Computed properties of Au3Ge (Pmmn)

This crystal was derived from Cu3Ge (Pmmn) by replacing Cu by Au.

r2SCAN: meta-GGA DFT (VASP), gave the structure
PBEsol: plane-wave DFT (VASP), relaxed for itself
PET-MAD-S 1.6: machine-learned potential, relaxed for itself
AM05: plane-wave DFT (Quantum ESPRESSO), relaxed for itself

Computing times, on virtual CPUs of a shared Intel Xeon server
Method | k-points | One run
r2SCAN (VASP) | 8×7×8 | not given
PBEsol (VASP) | 8×7×8 | not given
AM05 (Quantum ESPRESSO) | 8×7×8 | 2.2 min on 8 CPUs
SCAN (VASP) | 8×7×8 | not given
PET-MAD-S 1.6 | n/a | under 1 s on 1 CPU
One run is the wall time to compute the 8-atom cell from scratch, at fixed geometry with those k-points, plus any analysis of its bands, orbitals and charges, which differs between methods.

Optical values are for the mean permittivity over polarisations, from direct transitions, broadened by 0.1 eV or more, and lack excitons, local fields and phonons. They have a k-mesh of their own (12×10×12), which can leave them a few per cent off. Free electrons have Gaussian fillings of 0.2 eV here, and an assumed damping of 0.1 eV. In tests on known metals, the reflectance of orange or red light was typically 5 points off, but up to 30 in coloured ones such as copper and gold. In tests on known crystals, the index and extinction at 193 nm were typically 0.1 off, and at times 0.6. The density of states is a broadened average over interpolated bands, and can be 20% or more from the value at the Fermi level itself.

The crystal is orthorhombic (Pmmn). Its primitive cell in extended XYZ format, in Å:
8
Lattice="4.9008 0 0 0 5.8451 0 0 0 4.9644" pbc="T T T"
Au 2.45 2.923 0.795
Au 0 0 4.169
Au 2.45 1.459 3.303
Au 0 1.463 1.661
Au 2.45 4.386 3.303
Au 0 4.382 1.661
Ge 2.45 0 0.876
Ge 0 2.923 4.089

At 0 K, PET-MAD-S 1.6 finds it unstable, with imaginary vibration at the zone centre (down to 28i cm⁻¹). In r2SCAN it is unstable against its elements.

Formation energy (eV/atom): r2SCAN gives 0.119, PBEsol gives 0.028, PET-MAD-S 1.6 gives 0.149, AM05 gives 0.025
Volume per atom (Å³): r2SCAN gives 17.78, PBEsol gives 17.23, PET-MAD-S 1.6 gives 17.61, AM05 gives 17.15
Reflectance at 589 nm (%): r2SCAN gives 67.7, PBEsol gives 67.3
Refractive index at 589 nm: r2SCAN gives 2.87, PBEsol gives 2.84
Extinction coefficient at 193 nm: r2SCAN gives 1.82, PBEsol gives 1.87
Density of states within 0.4 eV of E_F (states/eV per atom): r2SCAN gives 0.26, PBEsol gives 0.27, AM05 gives 0.27

It has no band gap in r2SCAN. mBEEF in the program VASP has no result, as its relaxation didn't settle in 14 steps.